Relaxed structures: ErScP2O8

In ErScP2O8, every Sc atom was replaced by Al or Y. Each began in the structure of ErScP2O8, and the atoms and the lattice relaxed within its symmetry.

ErAlP2O8 (I-4m2), held on the lattice of ErScP2O8, spin-polarized, relaxed in PBEsol (VASP):
{"group": "I-4m2", "cell": {"a": 6.747, "c": 5.876}, "sites": [["Al", "2c", 0, 0.5, 0.25], ["Er", "2a", 0, 0, 0], ["O", "8i", 0, 0.1832, 0.3363], ["O", "8i", 0, 0.3291, 0.9285], ["P", "2b", 0, 0, 0.5], ["P", "2d", 0, 0.5, 0.75]]}
